Relaxed structures: Hg2ZnSe3

In Hg2ZnSe3, a fraction x of the Hg atoms was replaced by Cd. Every composition used one cell of 12 atoms with 4 of these sites, and the atoms and the lattice relaxed.

Hg2ZnSe3 (Cm), relaxed in r2SCAN:
{"group": "Cm", "cell": {"a": 7.332, "b": 4.238, "c": 10.49, "beta": 90.05}, "sites": [["Hg", "2a", 0, 0, 0.0125], ["Hg", "2a", 0.3335, 0, 0.6619], ["Se", "2a", 0.1668, 0.5, 0.5646], ["Se", "2a", 0.3333, 0, 0.9136], ["Se", "2a", 0.4998, 0.5, 0.2657], ["Zn", "2a", 0.1665, 0.5, 0.3317]]}

Hg2ZnSe3 (Cm), relaxed in PBEsol:
{"group": "Cm", "cell": {"a": 7.286, "b": 4.214, "c": 10.391, "beta": 90.07}, "sites": [["Hg", "2a", 0.3336, 0, 0.6617], ["Hg", "2a", 0.4999, 0.5, 0.0119], ["Se", "2a", 0.1669, 0.5, 0.5655], ["Se", "2a", 0.3333, 0, 0.914], ["Se", "2a", 0.4998, 0.5, 0.2657], ["Zn", "2a", 0.1665, 0.5, 0.3312]]}

Hg2ZnSe3 (Cm), relaxed in r2SCAN+D3(BJ):
{"group": "Cm", "cell": {"a": 7.287, "b": 4.212, "c": 10.446, "beta": 90.06}, "sites": [["Hg", "2a", 0.3336, 0, 0.6622], ["Hg", "2a", 0.5, 0.5, 0.0131], ["Se", "2a", 0.1669, 0.5, 0.5642], ["Se", "2a", 0.3333, 0, 0.9134], ["Se", "2a", 0.4998, 0.5, 0.2658], ["Zn", "2a", 0.1665, 0.5, 0.3313]]}

Hg2ZnSe3 (Cm), relaxed in HSE06:
{"group": "Cm", "cell": {"a": 7.363, "b": 4.252, "c": 10.461, "beta": 90.0}, "sites": [["Hg", "2a", 0.3334, 0, 0.6616], ["Hg", "2a", 0.4999, 0.5, 0.0105], ["Se", "2a", 0, 0, 0.2645], ["Se", "2a", 0.1668, 0.5, 0.5671], ["Se", "2a", 0.3333, 0, 0.9145], ["Zn", "2a", 0.1666, 0.5, 0.3318]]}

CdHg3Zn2Se6 (Cm), relaxed in PBEsol:
{"group": "Cm", "cell": {"a": 21.979, "b": 4.209, "c": 7.275, "beta": 109.26}, "sites": [["Cd", "2a", 0.0045, 0, 0.0053], ["Hg", "2a", 0.0065, 0.5, 0.5067], ["Hg", "2a", 0.3309, 0, 0.9975], ["Hg", "2a", 0.3312, 0.5, 0.4978], ["Se", "2a", 0.1315, 0, 0.1314], ["Se", "2a", 0.1335, 0.5, 0.6333], ["Se", "2a", 0.2828, 0.5, 0.1162], ["Se", "2a", 0.2829, 0, 0.6158], ["Se", "2a", 0.4575, 0, 0.1233], ["Se", "2a", 0.4575, 0.5, 0.6254], ["Zn", "2a", 0.1654, 0.5, 0.0001], ["Zn", "2a", 0.1656, 0, 0.4975]]}

CdHg3Zn2Se6 (Cm), relaxed in HSE06:
{"group": "Cm", "cell": {"a": 22.169, "b": 4.249, "c": 7.354, "beta": 109.37}, "sites": [["Cd", "2a", 0.0041, 0, 0.0046], ["Hg", "2a", 0.0057, 0.5, 0.5057], ["Hg", "2a", 0.3308, 0, 0.9977], ["Hg", "2a", 0.3311, 0.5, 0.4977], ["Se", "2a", 0.1313, 0, 0.1311], ["Se", "2a", 0.1327, 0.5, 0.6325], ["Se", "2a", 0.2836, 0.5, 0.1171], ["Se", "2a", 0.2837, 0, 0.6168], ["Se", "2a", 0.4576, 0, 0.1235], ["Se", "2a", 0.4576, 0.5, 0.6249], ["Zn", "2a", 0.1659, 0.5, 0.0003], ["Zn", "2a", 0.166, 0, 0.498]]}

CdHgZnSe3 (Cm), relaxed in r2SCAN:
{"group": "Cm", "cell": {"a": 22.152, "b": 4.229, "c": 7.308, "beta": 109.15}, "sites": [["Cd", "2a", 0.0046, 0, 0.0045], ["Cd", "2a", 0.3305, 0.5, 0.4971], ["Hg", "2a", 0.0069, 0.5, 0.5087], ["Hg", "2a", 0.3313, 0, 0.9972], ["Se", "2a", 0.1314, 0, 0.1311], ["Se", "2a", 0.1334, 0.5, 0.6333], ["Se", "2a", 0.2827, 0.5, 0.1175], ["Se", "2a", 0.2831, 0, 0.6138], ["Se", "2a", 0.4564, 0.5, 0.6246], ["Se", "2a", 0.4577, 0, 0.124], ["Zn", "2a", 0.1659, 0.5, 0.0003], ["Zn", "2a", 0.1662, 0, 0.4979]]}

CdHgZnSe3 (Cm), relaxed in PBEsol:
{"group": "Cm", "cell": {"a": 21.961, "b": 4.202, "c": 7.259, "beta": 109.19}, "sites": [["Cd", "2a", 0.0046, 0, 0.0047], ["Cd", "2a", 0.3306, 0.5, 0.4974], ["Hg", "2a", 0.0064, 0.5, 0.5078], ["Hg", "2a", 0.3311, 0, 0.9971], ["Se", "2a", 0.1316, 0, 0.1313], ["Se", "2a", 0.1333, 0.5, 0.6332], ["Se", "2a", 0.283, 0.5, 0.118], ["Se", "2a", 0.2834, 0, 0.6141], ["Se", "2a", 0.4566, 0.5, 0.6248], ["Se", "2a", 0.4577, 0, 0.1237], ["Zn", "2a", 0.1657, 0.5, 0], ["Zn", "2a", 0.1659, 0, 0.4979]]}

CdHgZnSe3 (Cm), relaxed in r2SCAN+D3(BJ):
{"group": "Cm", "cell": {"a": 22.05, "b": 4.204, "c": 7.263, "beta": 109.11}, "sites": [["Cd", "2a", 0.0047, 0, 0.0047], ["Cd", "2a", 0.3306, 0.5, 0.497], ["Hg", "2a", 0.0072, 0.5, 0.5093], ["Hg", "2a", 0.3314, 0, 0.9973], ["Se", "2a", 0.1314, 0, 0.131], ["Se", "2a", 0.1336, 0.5, 0.6334], ["Se", "2a", 0.2825, 0.5, 0.1173], ["Se", "2a", 0.2829, 0, 0.6135], ["Se", "2a", 0.4563, 0.5, 0.6244], ["Se", "2a", 0.4577, 0, 0.1242], ["Zn", "2a", 0.1657, 0.5, 0.0002], ["Zn", "2a", 0.166, 0, 0.4976]]}

CdHgZnSe3 (Cm), relaxed in HSE06:
{"group": "Cm", "cell": {"a": 22.16, "b": 4.243, "c": 7.34, "beta": 109.29}, "sites": [["Cd", "2a", 0.0043, 0, 0.0045], ["Cd", "2a", 0.3307, 0.5, 0.4975], ["Hg", "2a", 0.0057, 0.5, 0.5065], ["Hg", "2a", 0.3308, 0, 0.997], ["Se", "2a", 0.1313, 0, 0.1312], ["Se", "2a", 0.1325, 0.5, 0.6324], ["Se", "2a", 0.2837, 0.5, 0.1183], ["Se", "2a", 0.284, 0, 0.6153], ["Se", "2a", 0.4571, 0.5, 0.6249], ["Se", "2a", 0.4576, 0, 0.1238], ["Zn", "2a", 0.166, 0.5, 0.0001], ["Zn", "2a", 0.1662, 0, 0.4986]]}

Cd3HgZn2Se6 (Cm), relaxed in r2SCAN:
{"group": "Cm", "cell": {"a": 22.111, "b": 4.225, "c": 7.307, "beta": 109.26}, "sites": [["Cd", "2a", 0.005, 0, 0.006], ["Cd", "2a", 0.005, 0.5, 0.504], ["Cd", "2a", 0.3308, 0, 0.9985], ["Hg", "2a", 0.3314, 0.5, 0.4977], ["Se", "2a", 0.132, 0, 0.132], ["Se", "2a", 0.132, 0.5, 0.6318], ["Se", "2a", 0.283, 0, 0.6185], ["Se", "2a", 0.2832, 0.5, 0.1144], ["Se", "2a", 0.4572, 0, 0.1235], ["Se", "2a", 0.4583, 0.5, 0.625], ["Zn", "2a", 0.166, 0, 0.499], ["Zn", "2a", 0.166, 0.5, 0.9995]]}

Cd3HgZn2Se6 (Cm), relaxed in PBEsol:
{"group": "Cm", "cell": {"a": 21.923, "b": 4.197, "c": 7.255, "beta": 109.27}, "sites": [["Cd", "2a", 0.005, 0.5, 0.5041], ["Cd", "2a", 0.005, 0, 0.0057], ["Cd", "2a", 0.331, 0, 0.9985], ["Hg", "2a", 0.3313, 0.5, 0.4976], ["Se", "2a", 0.132, 0.5, 0.6318], ["Se", "2a", 0.132, 0, 0.132], ["Se", "2a", 0.2833, 0, 0.6187], ["Se", "2a", 0.2835, 0.5, 0.1147], ["Se", "2a", 0.4573, 0, 0.1237], ["Se", "2a", 0.4583, 0.5, 0.6249], ["Zn", "2a", 0.1657, 0, 0.4989], ["Zn", "2a", 0.1658, 0.5, 0.9992]]}

Cd3HgZn2Se6 (Cm), relaxed in HSE06:
{"group": "Cm", "cell": {"a": 22.139, "b": 4.239, "c": 7.338, "beta": 109.35}, "sites": [["Cd", "2a", 0.0045, 0.5, 0.5039], ["Cd", "2a", 0.0045, 0, 0.0049], ["Cd", "2a", 0.331, 0, 0.9985], ["Hg", "2a", 0.331, 0.5, 0.4973], ["Se", "2a", 0.1316, 0, 0.1316], ["Se", "2a", 0.1316, 0.5, 0.6315], ["Se", "2a", 0.284, 0, 0.619], ["Se", "2a", 0.2841, 0.5, 0.1158], ["Se", "2a", 0.4575, 0, 0.124], ["Se", "2a", 0.458, 0.5, 0.6246], ["Zn", "2a", 0.1661, 0, 0.4992], ["Zn", "2a", 0.1662, 0.5, 0.9997]]}

Cd2ZnSe3 (Cm), relaxed in r2SCAN:
{"group": "Cm", "cell": {"a": 7.299, "b": 4.217, "c": 10.427, "beta": 90.02}, "sites": [["Cd", "2a", 0.3333, 0, 0.6614], ["Cd", "2a", 0.5, 0.5, 0.01], ["Se", "2a", 0, 0, 0.2641], ["Se", "2a", 0.1667, 0.5, 0.5673], ["Se", "2a", 0.3333, 0, 0.9145], ["Zn", "2a", 0.1667, 0.5, 0.3326]]}

Cd2ZnSe3 (Cm), relaxed in PBEsol:
{"group": "Cm", "cell": {"a": 7.246, "b": 4.187, "c": 10.339, "beta": 90.03}, "sites": [["Cd", "2a", 0.3333, 0, 0.6616], ["Cd", "2a", 0.5, 0.5, 0.0099], ["Se", "2a", 0, 0, 0.264], ["Se", "2a", 0.1667, 0.5, 0.5677], ["Se", "2a", 0.3334, 0, 0.9147], ["Zn", "2a", 0.1666, 0.5, 0.3321]]}

Cd2ZnSe3 (started in Cm), relaxed in HSE06:
{"group": "P3m1", "cell": {"a": 4.233, "c": 10.441}, "sites": [["Cd", "1a", 0, 0, 0.009], ["Cd", "1c", "2/3", "1/3", 0.6614], ["Se", "1a", 0, 0, 0.2633], ["Se", "1b", "1/3", "2/3", 0.5686], ["Se", "1c", "2/3", "1/3", 0.9149], ["Zn", "1b", "1/3", "2/3", 0.3327]]}
